Relaxed structures from a DFT study of interstitial Zn in InSe (R3m)

They can include metastable forms and reference structures, such as a clean host or a free molecule. Learned potentials proposed many of the starting structures, and made any amorphous part.

A periodic cell (In24Se24Zn), relaxed in r2SCAN+rVV10:
49
Lattice="-8.0384 2.3205 -8.4174 -2.0096 -8.1217 -8.4174 -10.048 1.1602 8.4174" pbc="T T T"
In -10.015 -5.811 -14.056
Se -9.938 -3.554 -12.689
Se -10.141 -5.853 -9.8
Se -6.043 -5.795 -9.677
Se -12.066 -2.317 -9.737
Se -8.052 -2.301 -9.685
In -8.165 -4.69 -8.48
In -12.074 -4.638 -8.46
In -16.088 -4.627 -8.438
In -10.077 -1.141 -8.444
Zn -6.007 -3.503 -7.047
In -12.082 -4.63 -5.671
In -10.062 -1.15 -5.66
In -14.057 -1.146 -5.66
In -8.162 -4.71 -5.635
In -3.863 -4.718 -5.62
In -16.084 -4.628 -5.646
In -6.022 -1.036 -5.627
Se -14.075 -5.797 -4.385
Se -6.02 -5.8 -4.449
Se -16.05 -2.304 -4.38
Se -12.06 -2.318 -4.377
Se -8.037 -2.324 -4.429
Se -4.002 -2.326 -4.431
Se -14.071 1.173 -4.388
Se -10.039 1.164 -4.378
Se -10.156 -5.832 -4.318
Se -6.003 1.239 -4.272
Se -11.993 -4.696 -1.388
Se -16.07 2.389 -1.361
Se -8.023 -4.634 -1.302
Se -14.048 -1.16 -1.268
Se -10.056 -1.188 -1.312
Se -6.039 -1.162 -1.305
Se -1.999 -1.15 -1.313
Se -12.08 2.329 -1.301
In -16.071 0.103 -0.058
In -13.96 -3.537 -0.049
In -10.054 -3.505 -0.033
In -6.022 -3.477 -0.026
In -12.034 0.011 -0.027
In -8.058 -0.011 -0.032
In -4.022 -0.016 -0.036
In -4.014 -0.018 2.744
In -10.043 -3.498 2.765
In -12.03 0.007 2.754
In -8.062 -0.001 2.763
Se -10.048 -1.182 4.049
In -10.036 1.161 8.394

A periodic cell (In24Se24Zn), relaxed in r2SCAN+rVV10:
49
Lattice="-8.0384 2.3205 -8.4174 -2.0096 -8.1217 -8.4174 -10.048 1.1602 8.4174" pbc="T T T"
In -10.042 -5.765 -14.082
Se -10.076 -3.447 -12.811
Se -6.044 -5.732 -9.765
Se -8.009 -2.346 -9.779
Se -10.056 -5.767 -9.734
Se -12.086 -2.301 -9.688
In -16.113 -4.631 -8.46
In -12.081 -4.638 -8.462
In -9.983 -1.164 -8.471
In -8.047 -4.625 -8.439
In -6.054 -1.161 -8.447
Zn -12.077 -0.058 -6.969
In -16.118 -4.62 -5.669
In -12.071 -4.628 -5.682
In -4.046 -4.599 -5.652
In -6.024 -1.16 -5.65
In -8.025 -4.631 -5.639
In -14.244 -1.203 -5.642
In -9.872 -1.206 -5.632
Se -12.064 -2.279 -4.481
Se -14.088 -5.76 -4.402
Se -10.062 -5.778 -4.393
Se -3.991 -2.278 -4.385
Se -14.081 1.188 -4.446
Se -10.041 1.179 -4.429
Se -6.045 1.163 -4.383
Se -6.017 -5.711 -4.291
Se -7.938 -2.37 -4.274
Se -16.213 -2.332 -4.33
Se -8.141 -4.664 -1.372
Se -12.103 -4.607 -1.309
Se -14.081 -1.134 -1.31
Se -10.075 -1.13 -1.332
Se -6.059 -1.125 -1.29
Se -1.996 -1.128 -1.295
Se -16.101 2.314 -1.31
Se -12.086 2.344 -1.321
In -10.088 -3.451 -0.058
In -6.155 -3.497 -0.072
In -4.023 0.081 -0.067
In -12.051 -6.923 -0.031
In -14.103 -3.447 -0.026
In -12.076 0.029 -0.048
In -8.078 0.037 -0.048
In -10.099 -3.441 2.731
In -12.059 0.047 2.736
In -8.064 0.036 2.735
In -4.014 0.142 2.76
Se -10.062 -1.128 4.015

A periodic cell (In64Se64Zn, charge +1, atomic moments summing to 0.6 μB), relaxed in r2SCAN+rVV10:
129
Lattice="-16.0767 0 0 -8.0384 -13.9229 0 -8.0384 -4.641 16.8348" pbc="T T T"
In -20.116 -13.919 0
In -12.042 -7.023 0.022
In -8.037 -6.989 0.004
In -14.104 -3.442 0.015
In -10.001 -3.475 0.283
In -24.109 -13.918 2.763
In -20.096 -13.917 2.79
In -16.06 -13.917 2.782
In -12.05 -13.917 2.756
In -22.098 -10.442 2.762
In -18.079 -10.438 2.762
In -14.06 -10.44 2.759
In -10.041 -10.442 2.769
In -20.087 -6.959 2.764
In -16.07 -6.958 2.772
In -12.045 -6.976 2.81
In -8.031 -6.97 2.795
In -18.079 -3.474 2.754
In -14.068 -3.471 2.803
In -6.016 -3.474 2.779
In -10.029 -3.477 3.037
Se -20.088 -11.592 4.041
Se -16.069 -11.593 4.037
Se -12.054 -11.602 4.032
Se -8.03 -11.602 4.035
Se -18.08 -8.122 4.037
Se -14.071 -8.13 4.049
Se -6.011 -8.128 4.042
Se -16.082 -4.64 4.045
Se -4.004 -4.639 4.033
Se -6.013 -1.157 4.046
Se -2.005 -1.157 4.028
Se -18.077 -15.012 4.116
Se -10.033 -8.134 4.069
Se -12.101 -4.67 4.115
Se -7.966 -4.676 4.121
Se -14.068 -1.15 4.06
Se -24.112 -13.913 7.113
Se -20.1 -13.914 7.112
Se -16.064 -13.911 7.108
Se -12.053 -13.91 7.113
Se -22.132 -10.452 7.076
Se -18.072 -10.448 7.077
Se -14.044 -10.444 7.093
Se -10.046 -10.435 7.112
Se -12.052 -6.958 7.114
Se -8.05 -6.962 7.099
Se -20.107 -6.931 7.071
Se -16.057 -6.943 7.073
Se -14.064 -3.463 7.113
Se -10.043 -3.469 7.124
Se -18.082 -3.445 7.087
Se -6.023 -3.449 7.097
In -20.105 -9.275 8.273
In -16.059 -9.269 8.318
In -18.076 -5.778 8.307
In -6.044 -5.776 8.345
In -24.112 -16.229 8.386
In -20.095 -16.229 8.39
In -16.067 -16.226 8.386
In -12.05 -16.228 8.382
In -22.106 -12.753 8.386
In -18.08 -12.761 8.365
In -14.058 -12.751 8.387
In -10.043 -12.751 8.384
In -12.05 -9.275 8.387
In -8.037 -9.274 8.382
In -14.058 -5.786 8.375
In -10.045 -5.795 8.386
In -20.143 -9.3 11.042
In -16.03 -9.266 11.097
In -22.165 -5.748 11.138
In -18.059 -5.743 11.085
In -28.128 -16.228 11.172
In -24.109 -16.225 11.176
In -20.091 -16.23 11.179
In -16.073 -16.225 11.178
In -18.08 -12.803 11.158
In -26.119 -12.749 11.173
In -22.102 -12.75 11.176
In -14.059 -12.748 11.176
In -24.113 -9.268 11.172
In -12.048 -9.269 11.177
In -14.045 -5.776 11.171
In -10.049 -5.787 11.175
Se -12.051 -13.911 12.45
Se -22.082 -10.416 12.437
Se -18.095 -10.37 12.376
Se -14.078 -10.419 12.443
Se -20.06 -6.976 12.351
Se -16.115 -6.967 12.419
Se -8.036 -6.948 12.447
Se -18.082 -3.485 12.443
Se -10.043 -3.467 12.448
Se -24.11 -13.908 12.452
Se -20.091 -13.907 12.454
Se -16.07 -13.905 12.459
Se -10.04 -10.43 12.45
Se -12.056 -6.949 12.45
Se -14.064 -3.468 12.451
Se -6.023 -3.465 12.453
Zn -18.312 -8.185 13.925
Se -28.126 -16.26 15.539
Se -24.114 -16.254 15.533
Se -20.09 -16.242 15.532
Se -16.073 -16.244 15.536
Se -26.115 -12.761 15.542
Se -22.091 -12.753 15.543
Se -18.08 -12.764 15.541
Se -14.07 -12.756 15.542
Se -24.094 -9.28 15.541
Se -12.062 -9.283 15.534
Se -22.1 -5.801 15.535
Se -14.061 -5.802 15.53
Se -10.041 -5.801 15.53
Se -16.139 -9.25 15.628
Se -18.083 -5.895 15.633
Se -20.019 -9.245 15.689
In -24.08 -18.554 16.825
In -26.119 -15.084 16.81
In -22.1 -15.086 16.804
In -18.08 -15.092 16.814
In -14.061 -15.086 16.808
In -24.107 -11.601 16.82
In -12.051 -11.603 16.813
In -14.041 -8.105 16.822
In -10.043 -8.12 16.8
In -12.045 -4.637 16.802
In -8.04 -4.636 16.809

A periodic cell (In64Se64Zn, charge +1, atomic moments summing to 0.6 μB), relaxed in r2SCAN+rVV10:
129
Lattice="-16.0767 0 0 -8.0384 -13.9229 0 -8.0384 -4.641 16.8348" pbc="T T T"
In -16.033 -13.939 0.26
In -24.111 -13.919 2.734
In -22.109 -10.44 2.742
In -10.047 -10.44 2.74
In -20.095 -6.965 2.738
In -16.075 -6.964 2.742
In -12.06 -6.962 2.732
In -8.04 -6.962 2.742
In -18.083 -3.483 2.747
In -14.063 -3.478 2.746
In -20.1 -13.913 2.778
In -12.048 -13.921 2.786
In -18.096 -10.439 2.778
In -14.056 -10.438 2.772
In -10.043 -3.494 2.775
In -6.027 -3.493 2.772
In -16.064 -13.928 3.012
Se -20.108 -11.596 4.043
Se -12.048 -11.6 4.04
Se -8.04 -11.602 4.012
Se -18.087 -8.112 4.024
Se -14.065 -8.113 4.022
Se -10.053 -8.121 4.009
Se -6.031 -8.121 4.011
Se -12.065 -4.652 4.02
Se -8.036 -4.654 4.04
Se -4.009 -4.653 4.022
Se -16.072 -4.645 4.013
Se -14.075 -1.162 4.021
Se -1.991 -1.167 4.024
Se -16.075 -11.539 4.097
Se -10.1 -1.195 4.093
Se -5.968 -1.202 4.111
Se -24.119 -13.875 7.089
Se -20.105 -13.898 7.123
Se -16.085 -13.903 7.136
Se -12.062 -13.879 7.103
Se -22.113 -10.424 7.128
Se -18.101 -10.427 7.12
Se -14.065 -10.422 7.116
Se -10.053 -10.42 7.132
Se -20.136 -6.965 7.081
Se -16.073 -6.963 7.084
Se -12.048 -6.956 7.103
Se -8.052 -6.949 7.123
Se -14.057 -3.461 7.077
Se -10.056 -3.472 7.12
Se -6.056 -3.475 7.102
Se -18.111 -3.448 7.075
In -12.087 -16.209 8.34
In -18.108 -5.792 8.28
In -14.062 -5.783 8.331
In -16.077 -2.288 8.3
In -20.099 -16.221 8.382
In -16.089 -16.231 8.393
In -22.112 -12.741 8.397
In -18.099 -12.74 8.401
In -14.069 -12.735 8.395
In -10.049 -12.742 8.392
In -20.105 -9.264 8.396
In -16.081 -9.274 8.373
In -12.062 -9.261 8.4
In -8.042 -9.261 8.4
In -10.055 -5.787 8.397
In -6.04 -5.786 8.385
In -18.138 -5.824 11.046
In -28.227 -16.172 11.13
In -24.096 -16.174 11.074
In -14.045 -5.786 11.108
In -20.088 -16.212 11.178
In -16.097 -16.221 11.181
In -26.13 -12.743 11.181
In -22.109 -12.739 11.187
In -18.1 -12.742 11.189
In -14.074 -12.733 11.186
In -24.12 -9.258 11.186
In -20.104 -9.26 11.185
In -16.085 -9.316 11.162
In -12.064 -9.259 11.189
In -22.113 -5.778 11.174
In -10.056 -5.781 11.187
Se -18.066 -3.487 12.326
Se -24.122 -13.925 12.449
Se -20.086 -6.927 12.443
Se -16.101 -6.9 12.379
Se -14.126 -3.484 12.422
Se -20.107 -13.908 12.465
Se -16.085 -13.9 12.452
Se -12.065 -13.902 12.461
Se -22.11 -10.421 12.462
Se -18.094 -10.418 12.463
Se -14.079 -10.415 12.468
Se -10.055 -10.425 12.458
Se -12.085 -6.932 12.454
Se -8.042 -6.935 12.458
Se -10.063 -3.46 12.461
Se -6.042 -3.457 12.452
Zn -16.325 -4.597 13.912
Se -20.099 -16.259 15.518
Se -28.135 -16.245 15.511
Se -16.078 -16.248 15.507
Se -26.122 -12.783 15.515
Se -22.112 -12.785 15.507
Se -18.089 -12.771 15.506
Se -14.07 -12.769 15.508
Se -24.112 -9.287 15.517
Se -20.088 -9.278 15.508
Se -16.075 -9.287 15.507
Se -12.065 -9.28 15.518
Se -22.091 -5.803 15.513
Se -10.063 -5.806 15.523
Se -24.12 -16.335 15.64
Se -18.012 -5.761 15.65
Se -14.127 -5.776 15.608
In -20.08 -18.56 16.827
In -28.169 -18.533 16.822
In -26.159 -15.078 16.822
In -22.059 -15.072 16.817
In -18.082 -15.087 16.783
In -14.076 -15.083 16.786
In -24.114 -11.61 16.789
In -20.098 -11.61 16.774
In -16.078 -11.615 16.784
In -12.059 -11.611 16.782
In -18.076 -8.188 16.818
In -14.072 -8.154 16.815
In -22.101 -8.123 16.793
In -10.045 -8.13 16.794
In -8.037 -4.644 16.778

A periodic cell (In24Se24Zn, charge +1, atomic moments summing to 0.6 μB), relaxed in r2SCAN+rVV10:
49
Lattice="-8.0384 2.3205 -8.4174 -2.0096 -8.1217 -8.4174 -10.048 1.1602 8.4174" pbc="T T T"
In -10.023 -5.797 -14.036
Se -10.054 -3.467 -12.786
Se -6.074 -5.85 -9.742
Se -10.053 -5.798 -9.722
Se -8.108 -2.324 -9.74
Se -12.051 -2.233 -9.638
In -16.067 -4.661 -8.455
In -12.059 -4.709 -8.409
In -8.045 -4.639 -8.445
In -14.111 -1.19 -8.3
In -10.003 -1.198 -8.286
In -4.024 -4.844 -5.78
In -6.188 -1.07 -5.759
In -16.078 -4.663 -5.659
In -12.033 -4.67 -5.607
In -8.025 -4.631 -5.649
In -14.087 -1.175 -5.529
In -10.053 -1.181 -5.51
In -12.083 2.327 -5.511
Se -3.988 -2.319 -4.851
Se -14.073 -5.822 -4.358
Se -16.129 -2.356 -4.352
Se -9.997 -5.78 -4.321
Se -6.015 -5.756 -4.327
Se -12.071 -2.357 -4.297
Se -7.991 -2.333 -4.32
Se -6.017 1.14 -4.347
Se -14.111 1.161 -4.304
Se -10.022 1.177 -4.32
Zn -3.996 -2.303 -2.434
Se -12.02 -4.645 -1.367
Se -10.023 -1.172 -1.365
Se -12.046 2.346 -1.354
Se -16.07 2.354 -1.363
Se -8.016 -4.635 -1.269
Se -14.111 -1.172 -1.31
Se -5.953 -1.203 -1.218
Se -2.054 -1.173 -1.163
In -14.075 -3.535 -0.13
In -16.138 0.03 -0.113
In -12.036 0.006 -0.143
In -11.967 -6.904 -0.008
In -10.052 -3.466 -0.041
In -8.107 0.038 0.004
In -4.038 0.068 0.134
In -11.842 0.11 2.617
In -10.058 -3.47 2.752
In -8.066 0.029 2.807
Se -10.064 -1.173 4.077

A periodic cell (In24Se24Zn, charge +2), relaxed in r2SCAN+rVV10:
49
Lattice="-8.0384 2.3205 -8.4174 -2.0096 -8.1217 -8.4174 -10.048 1.1602 8.4174" pbc="T T T"
In -10.055 -5.809 -14.086
Se -10.108 -3.518 -12.756
Se -6.017 -5.818 -9.777
Se -10.081 -5.853 -9.744
Se -12.116 -2.316 -9.742
Se -8.057 -2.333 -9.721
In -8.05 -4.687 -8.528
In -10.089 -1.144 -8.523
In -16.098 -4.729 -8.44
In -12.043 -4.629 -8.45
In -13.994 -1.212 -8.259
In -8.047 -4.835 -5.758
In -10.21 -1.074 -5.75
In -5.842 -1.055 -5.791
In -12.026 -4.618 -5.661
In -4.027 -4.641 -5.671
In -16.077 -4.599 -5.633
In -18.119 -1.179 -5.506
In -14.06 -1.171 -5.49
Se -8.008 -2.314 -4.78
Se -14.051 -5.795 -4.432
Se -6.031 -5.796 -4.376
Se -4.007 -2.314 -4.399
Se -10.042 1.15 -4.37
Se -6.022 1.156 -4.392
Se -10.037 -5.748 -4.315
Se -16.084 -2.34 -4.291
Se -12.003 -2.335 -4.31
Se -14.035 1.177 -4.299
Zn -8.018 -2.315 -2.405
Se -14.038 -1.185 -1.369
Se -2.022 -1.141 -1.359
Se -16.09 2.356 -1.365
Se -12.042 -4.632 -1.287
Se -12.051 2.329 -1.313
Se -8.035 -4.543 -1.198
Se -9.954 -1.21 -1.198
Se -6.111 -1.204 -1.169
In -16.058 0.01 -0.144
In -14.077 -3.483 -0.043
In -12.135 0.028 -0.031
In -3.921 0.059 -0.011
In -10.13 -3.529 0.144
In -8.046 0.094 0.161
In -12.014 -0.019 2.775
In -4.024 -0.006 2.799
In -8.045 0.012 2.93
Se -10.067 -1.162 4.128
In -10.06 1.154 8.376

A periodic cell (In24Se24Zn, charge +2), relaxed in HSE06:
49
Lattice="-8.0384 2.3205 -8.4174 -2.0096 -8.1217 -8.4174 -10.048 1.1602 8.4174" pbc="T T T"
In -10.055 -5.808 -14.04
Se -10.048 -3.478 -12.816
Se -6.064 -5.852 -9.725
Se -10.044 -5.794 -9.714
Se -8.097 -2.319 -9.723
Se -12.055 -2.216 -9.591
In -16.087 -4.647 -8.459
In -12.081 -4.731 -8.44
In -8.027 -4.632 -8.448
In -14.151 -1.21 -8.267
In -9.973 -1.214 -8.254
In -4.028 -4.834 -5.759
In -6.19 -1.074 -5.752
In -16.083 -4.645 -5.672
In -8.009 -4.62 -5.663
In -12.055 -4.597 -5.637
In -14.099 -1.179 -5.504
In -10.04 -1.17 -5.49
In -12.063 2.332 -5.487
Se -3.989 -2.313 -4.793
Se -10.033 -5.796 -4.45
Se -14.058 -5.802 -4.416
Se -16.137 -2.357 -4.356
Se -6.023 1.153 -4.393
Se -6.019 -5.75 -4.334
Se -12.063 -2.341 -4.308
Se -7.985 -2.337 -4.33
Se -14.086 1.159 -4.307
Se -10.016 1.177 -4.315
Zn -3.997 -2.31 -2.405
Se -10.022 -1.186 -1.356
Se -12.071 2.355 -1.353
Se -12.044 -4.656 -1.343
Se -8.022 -4.632 -1.269
Se -14.087 -1.173 -1.281
Se -16.086 2.339 -1.343
Se -5.932 -1.213 -1.171
Se -2.095 -1.205 -1.141
In -14.079 -3.529 -0.109
In -16.12 0.017 -0.104
In -12.038 0.01 -0.144
In -11.956 -6.901 -0.011
In -10.057 -3.482 -0.043
In -8.121 0.027 -0.031
In -4.028 0.096 0.167
In -11.871 0.105 2.624
In -10.053 -3.483 2.742
In -7.992 -0.017 2.771
Se -10.032 -1.154 3.994

A periodic cell (In24Se24Zn, charge +1, net moment 1 μB), relaxed in HSE06:
49
Lattice="-8.0384 2.3205 -8.4174 -2.0096 -8.1217 -8.4174 -10.048 1.1602 8.4174" pbc="T T T"
In -10.046 -5.801 -14.076
Se -10.071 -3.472 -12.831
Se -6.042 -5.843 -9.765
Se -8.078 -2.313 -9.752
Se -10.07 -5.84 -9.739
Se -12.135 -2.306 -9.613
In -8.048 -4.656 -8.545
In -10.045 -1.121 -8.468
In -16.074 -4.69 -8.418
In -12.053 -4.693 -8.427
In -14.044 -1.19 -8.128
In -8.061 -4.657 -5.778
In -3.982 -4.652 -5.768
In -6.02 -1.111 -5.779
In -10.1 -1.106 -5.679
In -16.068 -4.646 -5.63
In -12.038 -4.632 -5.641
In -14.056 -1.161 -5.381
Se -7.994 -2.337 -4.498
Se -4.049 -2.33 -4.484
Se -14.043 -5.804 -4.393
Se -10.003 -5.793 -4.425
Se -6.017 -5.682 -4.427
Se -6.03 1.132 -4.41
Se -10.04 1.171 -4.383
Se -16.129 -2.356 -4.318
Se -11.981 -2.347 -4.316
Se -14.053 1.222 -4.312
Zn -6.094 -3.455 -2.931
Se -12.02 -4.657 -1.308
Se -14.065 -1.171 -1.334
Se -10.048 -1.18 -1.303
Se -1.995 -1.138 -1.312
Se -12.058 2.309 -1.277
Se -16.071 2.353 -1.321
Se -7.954 -4.61 -1.163
Se -6.021 -1.307 -1.215
In -14.073 -3.512 -0.123
In -16.09 0.008 -0.13
In -12.066 -0.028 -0.052
In -10.068 -3.467 -0.003
In -8.059 -0.024 -0.032
In -4.001 -0.008 -0.028
In -12.004 0.025 2.739
In -10.044 -3.477 2.784
In -8.014 -0.008 2.762
In -4.011 -0.004 2.775
Se -10.029 -1.15 4.025
In -10.035 1.16 8.391

A periodic cell (In24Se24Zn), relaxed in HSE06:
49
Lattice="-8.0384 2.3205 -8.4174 -2.0096 -8.1217 -8.4174 -10.048 1.1602 8.4174" pbc="T T T"
In -10.07 -5.815 -14.073
Se -10.078 -3.481 -12.828
Se -10.062 -5.844 -9.723
Se -6.04 -5.841 -9.75
Se -8.077 -2.312 -9.728
Se -12.119 -2.337 -9.64
In -8.041 -4.659 -8.526
In -10.08 -1.081 -8.495
In -16.091 -4.694 -8.389
In -12.033 -4.682 -8.413
In -14.039 -1.203 -8.192
In -8.048 -4.648 -5.755
In -4 -4.642 -5.737
In -10.093 -1.086 -5.727
In -6.036 -1.132 -5.737
In -16.072 -4.661 -5.61
In -12.027 -4.625 -5.633
In -14.054 -1.156 -5.441
Se -8.053 -2.32 -4.504
Se -4.002 -2.293 -4.493
Se -14.028 -5.805 -4.395
Se -9.997 -5.798 -4.417
Se -6.021 -5.667 -4.391
Se -6.046 1.131 -4.398
Se -10.044 1.154 -4.378
Se -16.12 -2.353 -4.329
Se -11.989 -2.324 -4.35
Se -14.034 1.206 -4.35
Zn -6.101 -3.453 -2.968
Se -1.991 -1.114 -1.375
Se -12.032 -4.65 -1.283
Se -6.03 -1.324 -1.273
Se -14.062 -1.167 -1.307
Se -10.023 -1.193 -1.304
Se -16.076 2.335 -1.296
Se -12.057 2.326 -1.255
Se -7.997 -4.644 -1.149
In -14.086 -3.512 -0.094
In -16.093 -0.003 -0.091
In -12.029 -0.024 -0.062
In -10.065 -3.475 0.021
In -4.03 -0.055 -0.034
In -8.018 -0.036 -0.031
In -11.991 0.029 2.716
In -10.05 -3.469 2.804
In -8.008 -0.013 2.762
In -3.972 0.047 2.759
Se -10.026 -1.139 4.037
In -10.06 1.15 8.388

A periodic cell (In24Se24Zn, charge +2), relaxed in DD-RSH-CAM:
49
Lattice="-8.0384 2.3205 -8.4174 -2.0096 -8.1217 -8.4174 -10.048 1.1602 8.4174" pbc="T T T"
In -10.052 -5.808 -14.029
Se -10.049 -3.476 -12.805
Se -6.065 -5.853 -9.736
Se -10.044 -5.794 -9.724
Se -8.099 -2.319 -9.735
Se -12.055 -2.223 -9.595
In -16.087 -4.648 -8.468
In -8.027 -4.631 -8.457
In -12.081 -4.733 -8.446
In -14.152 -1.21 -8.273
In -9.972 -1.215 -8.26
In -4.028 -4.836 -5.756
In -16.083 -4.646 -5.663
In -8.009 -4.62 -5.654
In -6.192 -1.073 -5.749
In -12.054 -4.599 -5.626
In -14.098 -1.179 -5.493
In -10.04 -1.171 -5.479
In -12.063 2.331 -5.475
Se -3.989 -2.313 -4.802
Se -14.059 -5.804 -4.406
Se -10.032 -5.795 -4.438
Se -6.022 1.15 -4.382
Se -6.018 -5.749 -4.325
Se -16.137 -2.358 -4.346
Se -12.064 -2.342 -4.297
Se -7.983 -2.337 -4.32
Se -14.087 1.159 -4.296
Se -10.015 1.177 -4.305
Zn -3.997 -2.31 -2.407
Se -12.043 -4.657 -1.354
Se -10.021 -1.186 -1.367
Se -16.087 2.341 -1.354
Se -12.071 2.356 -1.363
Se -8.022 -4.632 -1.278
Se -14.087 -1.173 -1.292
Se -5.939 -1.209 -1.175
Se -2.089 -1.202 -1.145
In -12.038 0.011 -0.155
In -14.079 -3.53 -0.122
In -10.058 -3.482 -0.052
In -16.121 0.018 -0.117
In -11.954 -6.9 -0.017
In -8.124 0.029 -0.036
In -4.028 0.098 0.161
In -11.868 0.107 2.627
In -10.053 -3.482 2.752
In -7.994 -0.016 2.782
Se -10.034 -1.154 4.005

A periodic cell (In24Se24Zn, charge +1, net moment 1 μB), relaxed in DD-RSH-CAM:
49
Lattice="-8.0384 2.3205 -8.4174 -2.0096 -8.1217 -8.4174 -10.048 1.1602 8.4174" pbc="T T T"
In -10.046 -5.801 -14.066
Se -10.071 -3.472 -12.821
Se -10.07 -5.839 -9.75
Se -6.042 -5.847 -9.774
Se -8.081 -2.311 -9.762
Se -12.137 -2.305 -9.619
In -8.048 -4.656 -8.557
In -10.047 -1.115 -8.476
In -16.075 -4.692 -8.426
In -12.054 -4.694 -8.436
In -14.042 -1.187 -8.126
In -8.063 -4.659 -5.774
In -3.98 -4.655 -5.763
In -6.021 -1.108 -5.774
In -10.1 -1.105 -5.672
In -16.068 -4.647 -5.62
In -12.038 -4.631 -5.631
In -14.055 -1.161 -5.365
Se -7.993 -2.339 -4.492
Se -4.048 -2.329 -4.48
Se -14.041 -5.804 -4.382
Se -10.004 -5.793 -4.415
Se -6.018 -5.683 -4.423
Se -6.03 1.132 -4.399
Se -10.038 1.17 -4.371
Se -16.13 -2.357 -4.307
Se -11.979 -2.348 -4.305
Se -14.052 1.224 -4.302
Zn -6.092 -3.455 -2.93
Se -12.02 -4.658 -1.318
Se -14.064 -1.171 -1.344
Se -10.047 -1.18 -1.315
Se -1.993 -1.137 -1.328
Se -12.059 2.309 -1.288
Se -16.072 2.353 -1.331
Se -7.951 -4.608 -1.166
Se -6.024 -1.307 -1.22
In -14.074 -3.512 -0.134
In -16.091 0.008 -0.142
In -12.064 -0.028 -0.062
In -10.069 -3.466 -0.011
In -8.062 -0.021 -0.039
In -3.999 -0.013 -0.036
In -12.001 0.027 2.747
In -10.045 -3.476 2.794
In -8.015 -0.008 2.773
In -4.008 -0.008 2.782
Se -10.03 -1.15 4.037
In -10.036 1.16 8.383

A periodic cell (In24Se24Zn), relaxed in DD-RSH-CAM:
49
Lattice="-8.0384 2.3205 -8.4174 -2.0096 -8.1217 -8.4174 -10.048 1.1602 8.4174" pbc="T T T"
In -10.071 -5.816 -14.063
Se -10.078 -3.481 -12.817
Se -6.039 -5.848 -9.758
Se -10.062 -5.843 -9.735
Se -8.083 -2.309 -9.736
Se -12.121 -2.335 -9.646
In -8.041 -4.659 -8.539
In -10.084 -1.073 -8.503
In -16.091 -4.695 -8.398
In -12.033 -4.684 -8.422
In -14.035 -1.198 -8.187
In -8.051 -4.652 -5.752
In -3.997 -4.646 -5.734
In -10.093 -1.084 -5.72
In -6.038 -1.127 -5.735
In -16.071 -4.662 -5.6
In -12.027 -4.625 -5.624
In -14.053 -1.155 -5.424
Se -8.048 -2.326 -4.498
Se -4.006 -2.294 -4.489
Se -14.026 -5.804 -4.383
Se -9.997 -5.798 -4.407
Se -6.022 -5.664 -4.387
Se -6.046 1.132 -4.387
Se -10.041 1.151 -4.364
Se -16.122 -2.355 -4.318
Se -11.986 -2.325 -4.339
Se -14.033 1.211 -4.341
Zn -6.099 -3.454 -2.965
Se -1.989 -1.111 -1.392
Se -12.031 -4.651 -1.293
Se -6.036 -1.325 -1.281
Se -14.061 -1.167 -1.318
Se -10.021 -1.193 -1.316
Se -16.077 2.336 -1.306
Se -12.058 2.325 -1.266
Se -7.991 -4.64 -1.153
In -14.087 -3.513 -0.106
In -16.094 -0.003 -0.104
In -12.027 -0.025 -0.072
In -10.066 -3.474 0.012
In -4.028 -0.063 -0.042
In -8.021 -0.032 -0.038
In -11.989 0.032 2.724
In -10.05 -3.469 2.814
In -8.011 -0.013 2.772
In -3.966 0.042 2.765
Se -10.028 -1.14 4.049
In -10.062 1.149 8.38

A periodic cell (In24Se24Zn, charge +2), relaxed in HSE06:
49
Lattice="-8.0384 2.3205 -8.4174 -2.0096 -8.1217 -8.4174 -10.048 1.1602 8.4174" pbc="T T T"
In -10.054 -5.805 -14.09
Se -10.108 -3.517 -12.773
Se -6.016 -5.816 -9.759
Se -10.083 -5.852 -9.726
Se -12.116 -2.319 -9.724
Se -8.058 -2.333 -9.698
In -8.051 -4.689 -8.526
In -10.092 -1.143 -8.521
In -16.102 -4.731 -8.44
In -12.045 -4.632 -8.448
In -13.992 -1.214 -8.254
In -8.047 -4.835 -5.759
In -10.209 -1.075 -5.752
In -5.842 -1.054 -5.794
In -12.029 -4.62 -5.663
In -4.024 -4.642 -5.675
In -16.074 -4.598 -5.637
In -18.118 -1.18 -5.504
In -14.059 -1.17 -5.49
Se -8.008 -2.313 -4.794
Se -14.052 -5.796 -4.451
Se -6.029 -5.798 -4.399
Se -4.004 -2.314 -4.422
Se -10.042 1.152 -4.393
Se -6.02 1.16 -4.416
Se -10.038 -5.749 -4.333
Se -16.082 -2.341 -4.308
Se -12.004 -2.336 -4.329
Se -14.035 1.177 -4.315
Zn -8.016 -2.31 -2.405
Se -14.041 -1.186 -1.357
Se -16.09 2.354 -1.354
Se -12.041 -4.632 -1.27
Se -2.019 -1.141 -1.342
Se -12.054 2.328 -1.296
Se -8.036 -4.537 -1.172
Se -9.952 -1.213 -1.17
Se -6.114 -1.206 -1.142
In -16.057 0.011 -0.144
In -14.076 -3.482 -0.044
In -12.141 0.027 -0.03
In -3.918 0.06 -0.011
In -10.132 -3.53 0.151
In -8.046 0.097 0.166
In -12.012 -0.017 2.771
In -4.026 -0.008 2.795
In -8.044 0.012 2.93
Se -10.067 -1.162 4.111
In -10.057 1.154 8.376
